Relaxed structures: WMoS2Se2

In WMoS2Se2, one S atom in 12 (next to 1 Mo and 2 W) was replaced by P, Sb or Te. All runs used one cell of 36 atoms, in which the atoms and the lattice relaxed.

WMoS2Se2 (Cm), relaxed in r2SCAN+D3(BJ):
{"group": "Cm", "cell": {"a": 12.78, "b": 3.235, "c": 5.605, "beta": 98.42}, "sites": [["Mo", "2a", 0.0046, 0.5, 0.5004], ["S", "2a", 0.1251, 0.5, 0.8758], ["S", "2a", 0.1252, 0, 0.3744], ["Se", "2a", 0.3707, 0.5, 0.2901], ["Se", "2a", 0.3711, 0, 0.7904], ["W", "2a", 0.0052, 0, 0.003]]}

P substituting for S (next to 1 Mo and 2 W) in WMoS2Se2 (Cm), 1 in 12, relaxed in r2SCAN+D3(BJ):
36
Lattice="5.4959 4.8704 5.5068 -5.4959 4.8704 -5.5068 -7.0867 4.8704 5.6283" pbc="T T T"
S -4.203 4.865 -3.437
Mo -5.823 6.494 -2.716
Se -1.476 1.623 -1.153
Se -1.485 4.874 -1.156
Se -1.485 8.113 -1.156
Se -7.753 6.494 -1.093
P -4.571 6.494 -0.642
W -6.212 4.872 0.077
W -6.212 8.116 0.077
W -12.525 9.736 0.137
Se -1.876 3.252 1.63
Se -1.885 6.494 1.618
Se -1.876 9.736 1.63
Se -8.164 8.111 1.692
S 1.293 3.252 2.07
S -4.999 4.869 2.142
S 1.297 6.494 2.063
S -4.999 8.118 2.142
S -5.004 11.364 2.133
Mo -0.336 4.88 2.779
Mo -0.336 8.107 2.779
Mo -6.628 6.494 2.861
Mo -6.635 9.742 2.851
Se -2.264 4.871 4.405
Se -2.264 8.117 4.405
S 0.894 4.876 4.859
S -5.403 6.494 4.937
S 0.894 8.112 4.859
S -5.403 9.742 4.926
S -5.403 12.986 4.926
W -0.733 6.494 5.579
W -7.029 8.122 5.644
W -7.03 11.364 5.641
Se -2.674 6.494 7.19
Se -2.668 9.747 7.198
Mo -1.139 8.116 8.358

P substituting for S (next to 1 Mo and 2 W) in WMoS2Se2 (Cm), 1 in 12, relaxed in PBE+D3(BJ):
36
Lattice="5.3308 4.8452 5.4627 -5.3308 4.8452 -5.4627 -6.9033 4.8452 5.6128" pbc="T T T"
S -4.025 4.842 -3.396
Mo -5.651 6.46 -2.688
Se -1.493 1.615 -1.154
Se -1.506 4.852 -1.154
Se -1.506 8.068 -1.154
Se -7.593 6.46 -1.078
P -4.37 6.46 -0.622
W -6.034 4.847 0.091
W -6.034 8.074 0.091
W -12.173 9.685 0.165
Se -1.89 3.234 1.62
Se -1.902 6.46 1.606
Se -1.89 9.686 1.62
Se -8.002 8.071 1.695
S 1.306 3.233 2.066
S -4.811 4.845 2.148
S 1.308 6.46 2.059
S -4.811 8.076 2.148
S -4.817 11.305 2.142
Mo -0.328 4.853 2.766
Mo -0.328 8.067 2.766
Mo -6.445 6.46 2.859
Mo -6.453 9.691 2.852
Se -2.272 4.845 4.377
Se -2.272 8.075 4.377
S 0.915 4.848 4.833
S 0.915 8.072 4.833
S -5.209 6.46 4.925
S -5.208 9.691 4.915
S -5.208 12.919 4.915
W -0.718 6.46 5.548
W -6.843 8.08 5.628
W -6.843 11.305 5.626
Se -2.676 6.46 7.151
Se -2.671 9.695 7.158
Mo -1.122 8.075 8.315

Sb substituting for S (next to 1 Mo and 2 W) in WMoS2Se2 (Cm), 1 in 12, relaxed in r2SCAN+D3(BJ):
36
Lattice="5.5758 4.887 5.5259 -5.5758 4.887 -5.5259 -7.1861 4.887 5.6445" pbc="T T T"
S -4.291 4.872 -3.466
Mo -5.91 6.516 -2.789
Se -1.482 1.629 -1.158
Se -1.478 4.887 -1.164
Se -1.478 8.145 -1.164
Se -7.778 6.516 -1.092
Sb -4.317 6.516 -0.598
W -6.329 8.195 0.105
W -12.709 9.766 0.129
Se -1.892 3.27 1.622
Se -1.878 6.516 1.633
Se -1.892 9.762 1.622
Se -8.28 8.141 1.704
S 1.285 3.273 2.06
S 1.283 6.516 2.072
S -5.116 11.403 2.133
S -5.109 4.876 2.162
S -5.109 8.156 2.162
Mo -0.348 4.895 2.789
Mo -0.348 8.137 2.789
Mo -6.736 6.516 2.868
Mo -6.742 9.778 2.859
Se -2.296 4.893 4.41
Se -2.296 8.139 4.41
S 0.868 4.911 4.879
S -5.512 6.516 4.946
S 0.868 8.121 4.879
S -5.505 9.779 4.937
S -5.505 13.026 4.937
W -0.768 6.516 5.592
W -0.753 9.724 5.631
W -7.133 8.153 5.655
W -7.134 11.403 5.656
Se -2.706 6.516 7.212
Se -2.704 9.778 7.23
Mo -1.166 8.141 8.384

Sb substituting for S (next to 1 Mo and 2 W) in WMoS2Se2 (Cm), 1 in 12, relaxed in PBE+D3(BJ):
36
Lattice="5.4219 4.8609 5.486 -5.4219 4.8609 -5.486 -7.0073 4.8609 5.6236" pbc="T T T"
S -4.122 4.851 -3.426
Mo -5.759 6.481 -2.765
Se -1.498 1.62 -1.156
Se -1.489 4.861 -1.161
Se -1.489 8.102 -1.161
Se -7.643 6.481 -1.083
Sb -4.15 6.481 -0.589
W -6.168 8.151 0.111
W -12.369 9.715 0.15
Se -1.908 3.254 1.609
Se -1.888 6.481 1.624
Se -1.908 9.709 1.609
Se -8.127 8.1 1.707
S 1.3 3.25 2.06
S 1.299 6.481 2.072
S -4.928 11.342 2.133
S -4.926 4.853 2.158
S -4.926 8.11 2.158
Mo -0.339 4.865 2.777
Mo -0.339 8.098 2.777
Mo -6.559 6.481 2.862
Mo -6.56 9.725 2.854
Se -2.305 4.869 4.38
Se -2.305 8.094 4.38
S 0.892 4.88 4.852
S -5.317 6.481 4.929
S 0.892 8.082 4.852
S -5.308 9.725 4.92
S -5.308 12.959 4.92
W -0.751 6.481 5.559
W -6.947 8.108 5.636
W -0.746 9.672 5.597
W -6.943 11.342 5.637
Se -2.703 6.481 7.175
Se -2.705 9.723 7.193
Mo -1.139 8.098 8.34

Te substituting for S (next to 1 Mo and 2 W) in WMoS2Se2 (Cm), 1 in 12, relaxed in r2SCAN+D3(BJ):
36
Lattice="5.7045 4.8739 5.5407 -5.7045 4.8739 -5.5407 -7.2942 4.8739 5.6021" pbc="T T T"
S -4.403 4.856 -3.493
Mo -6.032 6.499 -2.812
Se -1.489 1.625 -1.159
Se -1.482 4.865 -1.163
Se -1.482 8.132 -1.163
Se -7.911 6.499 -1.12
Te -4.457 6.499 -0.629
W -6.447 8.173 0.076
W -12.944 9.744 0.07
Se -1.892 3.255 1.617
Se -1.88 6.499 1.644
Se -1.892 9.742 1.617
Se -8.401 8.122 1.664
S 1.301 3.267 2.047
S -5.215 4.857 2.135
S 1.291 6.499 2.071
S -5.215 8.14 2.135
S -5.22 11.373 2.103
Mo -0.344 4.874 2.787
Mo -6.851 6.499 2.823
Mo -0.344 8.123 2.787
Mo -6.856 9.753 2.82
Se -2.295 4.875 4.404
Se -2.295 8.122 4.404
S 0.887 4.906 4.872
S -5.608 6.499 4.898
S 0.887 8.091 4.872
S -5.61 9.756 4.897
S -5.61 12.989 4.897
W -0.761 6.499 5.583
W -7.239 8.127 5.611
W -0.742 9.698 5.617
W -7.248 11.373 5.616
Se -2.703 6.499 7.197
Se -2.696 9.749 7.204
Mo -1.151 8.118 8.361

Te substituting for S (next to 1 Mo and 2 W) in WMoS2Se2 (Cm), 1 in 12, relaxed in PBE+D3(BJ):
36
Lattice="5.5447 4.8474 5.4913 -5.5447 4.8474 -5.4913 -7.1276 4.8474 5.591" pbc="T T T"
S -4.231 4.833 -3.443
Mo -5.878 6.463 -2.775
Se -1.504 1.616 -1.158
Se -1.491 4.835 -1.164
Se -1.491 8.092 -1.164
Se -7.779 6.463 -1.104
Te -4.293 6.463 -0.606
W -6.29 8.127 0.092
W -12.61 9.693 0.11
Se -1.91 3.24 1.604
Se -1.89 6.463 1.637
Se -1.91 9.687 1.604
Se -8.255 8.079 1.676
S 1.314 3.246 2.048
S -5.038 4.834 2.143
S 1.305 6.463 2.069
S -5.038 8.092 2.143
S -5.038 11.311 2.114
Mo -0.339 4.845 2.775
Mo -6.682 6.463 2.828
Mo -0.339 8.081 2.775
Mo -6.683 9.7 2.824
Se -2.312 4.851 4.372
Se -2.312 8.076 4.372
S 0.903 4.875 4.847
S 0.903 8.051 4.847
S -5.423 6.463 4.891
S -5.424 9.702 4.891
S -5.424 12.919 4.891
W -0.755 6.463 5.551
W -7.065 8.081 5.601
W -0.745 9.647 5.584
W -7.074 11.311 5.605
Se -2.712 6.463 7.157
Se -2.71 9.695 7.167
Mo -1.138 8.074 8.315
